Relaxed structures: Pt4Cu3

In Pt4Cu3, one Pt atom in 16 (site 1 of 2) was replaced by Pd or Au. All runs used one cell of 28 atoms, in which the atoms and the lattice relaxed.

Pt4Cu3 (R3), relaxed in HISS:
{"group": "R3", "cell": {"a": 7.131, "c": 6.599}, "sites": [["Cu", "9b", 0.0455, 0.2334, 0.6738], ["Pt", "3a", 0, 0, 0.0086], ["Pt", "9b", 0.1422, 0.7143, 0.0046]]}

Pt4Cu3 (R3), relaxed in HSE06:
{"group": "R3", "cell": {"a": 7.145, "c": 6.615}, "sites": [["Cu", "9b", 0.1451, 0.4326, 0.993], ["Pt", "3a", 0, 0, 0.994], ["Pt", "9b", 0.0476, 0.8089, 0.6611]]}

Pd substituting for Pt (site 1 of 2) in Pt4Cu3 (R3), 1 in 16, relaxed in r2SCAN:
{"group": "R3", "cell": {"a": 7.13, "c": 26.369}, "sites": [["Cu", "9b", 0.0457, 0.2351, 0.4184], ["Cu", "9b", 0.0462, 0.2357, 0.6686], ["Cu", "9b", 0.0469, 0.2351, 0.1684], ["Cu", "9b", 0.047, 0.2371, 0.918], ["Pd", "3a", 0, 0, 0.9988], ["Pt", "3a", 0, 0, 0.2502], ["Pt", "3a", 0, 0, 0.5003], ["Pt", "3a", 0, 0, 0.75], ["Pt", "9b", 0.1407, 0.7121, 0.2523], ["Pt", "9b", 0.1411, 0.7129, 0.0022], ["Pt", "9b", 0.1423, 0.7141, 0.5019], ["Pt", "9b", 0.1426, 0.7136, 0.7517]]}

Pd substituting for Pt (site 1 of 2) in Pt4Cu3 (R3), 1 in 16, relaxed in PBEsol:
{"group": "R3", "cell": {"a": 7.091, "c": 26.222}, "sites": [["Cu", "9b", 0.0456, 0.2352, 0.4184], ["Cu", "9b", 0.0461, 0.2358, 0.6685], ["Cu", "9b", 0.0465, 0.2352, 0.1683], ["Cu", "9b", 0.0466, 0.2367, 0.9181], ["Pd", "3a", 0, 0, 0.9992], ["Pt", "3a", 0, 0, 0.2502], ["Pt", "3a", 0, 0, 0.5003], ["Pt", "3a", 0, 0, 0.7501], ["Pt", "9b", 0.141, 0.7126, 0.2522], ["Pt", "9b", 0.1413, 0.7133, 0.0021], ["Pt", "9b", 0.1423, 0.7142, 0.5019], ["Pt", "9b", 0.1426, 0.7138, 0.7517]]}

Pd substituting for Pt (site 1 of 2) in Pt4Cu3 (R3), 1 in 16, relaxed in HISS:
{"group": "R3", "cell": {"a": 7.131, "c": 26.383}, "sites": [["Cu", "9b", 0.1432, 0.4299, 0.7489], ["Cu", "9b", 0.1442, 0.4318, 0.9979], ["Cu", "9b", 0.1447, 0.4332, 0.248], ["Cu", "9b", 0.146, 0.4332, 0.4983], ["Pd", "3a", 0, 0, 0.0008], ["Pt", "3a", 0, 0, 0.248], ["Pt", "3a", 0, 0, 0.4969], ["Pt", "3a", 0, 0, 0.7476], ["Pt", "9b", 0.0452, 0.807, 0.6651], ["Pt", "9b", 0.0463, 0.8077, 0.415], ["Pt", "9b", 0.047, 0.8095, 0.9158], ["Pt", "9b", 0.0479, 0.8092, 0.1653]]}

Pd substituting for Pt (site 1 of 2) in Pt4Cu3 (R3), 1 in 16, relaxed in HSE06:
{"group": "R3", "cell": {"a": 7.145, "c": 26.442}, "sites": [["Cu", "9b", 0.0451, 0.234, 0.4186], ["Cu", "9b", 0.0459, 0.2351, 0.6687], ["Cu", "9b", 0.0463, 0.2341, 0.1683], ["Cu", "9b", 0.0467, 0.2367, 0.9179], ["Pd", "3a", 0, 0, 0.9994], ["Pt", "3a", 0, 0, 0.2517], ["Pt", "3a", 0, 0, 0.5022], ["Pt", "3a", 0, 0, 0.7515], ["Pt", "9b", 0.1408, 0.7124, 0.0017], ["Pt", "9b", 0.1411, 0.713, 0.2518], ["Pt", "9b", 0.1425, 0.7146, 0.5015], ["Pt", "9b", 0.1429, 0.7138, 0.7511]]}

Au substituting for Pt (site 1 of 2) in Pt4Cu3 (R3), 1 in 16, relaxed in r2SCAN:
{"group": "R3", "cell": {"a": 7.142, "c": 26.453}, "sites": [["Au", "3a", 0, 0, 0.9964], ["Cu", "9b", 0.0451, 0.2351, 0.4187], ["Cu", "9b", 0.0457, 0.2339, 0.6688], ["Cu", "9b", 0.0474, 0.2352, 0.1684], ["Cu", "9b", 0.0487, 0.2418, 0.917], ["Pt", "3a", 0, 0, 0.2501], ["Pt", "3a", 0, 0, 0.5003], ["Pt", "3a", 0, 0, 0.7503], ["Pt", "9b", 0.1395, 0.7085, 0.0026], ["Pt", "9b", 0.1412, 0.7124, 0.2523], ["Pt", "9b", 0.1422, 0.7135, 0.7523], ["Pt", "9b", 0.1433, 0.7155, 0.5021]]}

Au substituting for Pt (site 1 of 2) in Pt4Cu3 (R3), 1 in 16, relaxed in PBEsol:
{"group": "R3", "cell": {"a": 7.103, "c": 26.299}, "sites": [["Au", "3a", 0, 0, 0.0031], ["Cu", "9b", 0.1405, 0.4256, 0.7495], ["Cu", "9b", 0.143, 0.4314, 0.2481], ["Cu", "9b", 0.1446, 0.4324, 0.998], ["Cu", "9b", 0.145, 0.4313, 0.4982], ["Pt", "3a", 0, 0, 0.2498], ["Pt", "3a", 0, 0, 0.4997], ["Pt", "3a", 0, 0, 0.7499], ["Pt", "9b", 0.0424, 0.8065, 0.6641], ["Pt", "9b", 0.0461, 0.808, 0.4144], ["Pt", "9b", 0.047, 0.8089, 0.9143], ["Pt", "9b", 0.0488, 0.8099, 0.1646]]}

Au substituting for Pt (site 1 of 2) in Pt4Cu3 (R3), 1 in 16, relaxed in HISS:
{"group": "R3", "cell": {"a": 7.14, "c": 26.496}, "sites": [["Au", "3a", 0, 0, 0.0029], ["Cu", "9b", 0.1409, 0.4261, 0.7497], ["Cu", "9b", 0.1444, 0.4332, 0.2478], ["Cu", "9b", 0.1454, 0.4334, 0.9976], ["Cu", "9b", 0.1462, 0.433, 0.4984], ["Pt", "3a", 0, 0, 0.2477], ["Pt", "3a", 0, 0, 0.497], ["Pt", "3a", 0, 0, 0.7481], ["Pt", "9b", 0.0419, 0.8059, 0.6649], ["Pt", "9b", 0.0465, 0.8082, 0.4149], ["Pt", "9b", 0.0473, 0.8089, 0.9153], ["Pt", "9b", 0.0494, 0.8103, 0.165]]}

Au substituting for Pt (site 1 of 2) in Pt4Cu3 (R3), 1 in 16, relaxed in HSE06:
{"group": "R3", "cell": {"a": 7.154, "c": 26.549}, "sites": [["Au", "3a", 0, 0, 0.0029], ["Cu", "9b", 0.1408, 0.4258, 0.7496], ["Cu", "9b", 0.1439, 0.4325, 0.2479], ["Cu", "9b", 0.1453, 0.4331, 0.9977], ["Cu", "9b", 0.1458, 0.4323, 0.4983], ["Pt", "3a", 0, 0, 0.2482], ["Pt", "3a", 0, 0, 0.498], ["Pt", "3a", 0, 0, 0.7487], ["Pt", "9b", 0.042, 0.8062, 0.6646], ["Pt", "9b", 0.0463, 0.8081, 0.4147], ["Pt", "9b", 0.0473, 0.809, 0.915], ["Pt", "9b", 0.0494, 0.8102, 0.1649]]}
